Relaxed structures: Ge3Si3N8

One point defect at a time was put into Ge3Si3N8: N vacancy (next to 3 Ge); Li interstitial; H interstitial. The perfect cell has 28 atoms. Its lattice was held, and the atoms relaxed.

A neutral N vacancy (next to 3 Ge) in Ge3Si3N8 (P-6), 28-atom cell, spin-polarized, relaxed in PBEsol (Quantum ESPRESSO):
{"group": "P-6", "cell": {"a": 7.832, "c": 5.987}, "sites": [["Ge", "3j", 0.5034, 0.4401, 0], ["Ge", "3k", 0.513, 0.4303, 0.5], ["N", "1e", "2/3", "1/3", 0], ["N", "2g", 0, 0, 0.2499], ["N", "3j", 0.0332, 0.3239, 0], ["N", "3k", 0.0314, 0.324, 0.5], ["N", "6l", 0.0141, 0.6469, 0.2513], ["Si", "6l", 0.0971, 0.2535, 0.2512]]}

A neutral Li interstitial in Ge3Si3N8 (P-6), 28-atom cell, relaxed in PBEsol (Quantum ESPRESSO):
{"group": "P3", "cell": {"a": 7.832, "c": 5.987}, "sites": [["Ge", "3d", 0.1662, 0.7669, 0.2572], ["Ge", "3d", 0.1663, 0.7672, 0.755], ["Li", "1a", 0, 0, 0.0062], ["N", "1b", "1/3", "2/3", 0.2512], ["N", "1b", "1/3", "2/3", 0.7598], ["N", "1c", "2/3", "1/3", 0.0065], ["N", "1c", "2/3", "1/3", 0.5059], ["N", "3d", 0.012, 0.7275, 0.0064], ["N", "3d", 0.0123, 0.707, 0.5059], ["N", "3d", 0.3511, 0.0363, 0.256], ["N", "3d", 0.3511, 0.0371, 0.7563], ["Si", "3d", 0.4154, 0.1727, 0.506], ["Si", "3d", 0.4161, 0.1711, 0.0063]]}

A neutral H interstitial in Ge3Si3N8 (P-6), 28-atom cell, relaxed in PBEsol (Quantum ESPRESSO):
{"group": "P3", "cell": {"a": 7.832, "c": 5.987}, "sites": [["Ge", "3d", 0.1618, 0.7777, 0.2589], ["Ge", "3d", 0.1674, 0.7719, 0.7571], ["H", "1b", "1/3", "2/3", 0.0504], ["N", "1b", "1/3", "2/3", 0.2299], ["N", "1b", "1/3", "2/3", 0.7644], ["N", "1c", "2/3", "1/3", 0.0065], ["N", "1c", "2/3", "1/3", 0.5093], ["N", "3d", 0.0146, 0.7009, 0.0052], ["N", "3d", 0.0147, 0.6976, 0.5104], ["N", "3d", 0.3455, 0.0442, 0.2584], ["N", "3d", 0.346, 0.039, 0.7575], ["Si", "3d", 0.4151, 0.1757, 0.0062], ["Si", "3d", 0.4158, 0.176, 0.5095]]}
